Crystal record: NiGeSTe (R3m)

NiGeSTe was built from SnGeSTe (R3m; itself made from GeTe by substitution) by replacing Sn by Ni.

How was it computed?
PBEsol: plane-wave DFT (VASP), gave the structure
PET-OMat-S: machine-learned potential, relaxed for itself

Computing times, on virtual CPUs of a shared server
Method | k-points | One run
PBEsol (VASP) | 11×11×11 | 97 s on 1 CPU
PET-OMat-S | n/a | under 1 s on 1 CPU
One run is the wall time to compute the 4-atom cell from scratch, at fixed geometry with those k-points, plus any analysis of its bands, orbitals and charges, which differs between methods.

A machine-learned potential finds that this structure, once disturbed, distorts and gains at least 22 meV per atom. The density of states is a broadened average over interpolated bands, and can be 20% or more from the value at the Fermi level itself. The properties listed below are for a state with no moment on Ni. The formation energy's elemental references include the S8 molecule. The Fermi velocity is from interpolated bands, which at times puts it 10 to 20% too low.

Where are the atoms?
The crystal is trigonal (R3m). Its primitive cell in fractional coordinates:
a, b, c = 3.681, 3.681, 6.495 Å; α, β, γ = 106.46°, 90°, 120°
S 0.7332 0.4664 0.1997
Ge 0.4828 0.9656 0.4484
Ni 0.0044 0.0089 0.0133
Te 0.2585 0.5171 0.7756

What is known of its stability?
At 0 K, PET-OMat-S finds it unstable, with imaginary vibration in a supercell of 32 atoms (down to 38i cm⁻¹).

What does the calculation predict?
Property | PBEsol | PET-OMat-S
Formation energy (eV/atom) | −0.127 | −0.072
Volume per atom (Å³) | 18.00 | 18.99
Bulk modulus (GPa) | n/a | 68
Density of states at E_F (states/eV per atom) | 0.62 | n/a
Mean Fermi velocity (10⁵ m/s) | 6.5 | n/a

It has no band gap in PBEsol.